Relaxed structures: RuGe

In RuGe, every Ru atom was replaced by Mn or Pt. Each began in the structure of RuGe, and the atoms and the lattice relaxed within its symmetry.

MnGe (P213), held on the lattice of RuGe, spin-polarized, relaxed in PBEsol (VASP):
{"group": "P2_13", "cell": {"a": 4.831}, "sites": [["Ge", "4a", 0.0921, 0.0921, 0.0921], ["Mn", "4a", 0.1159, 0.6159, 0.8841]]}
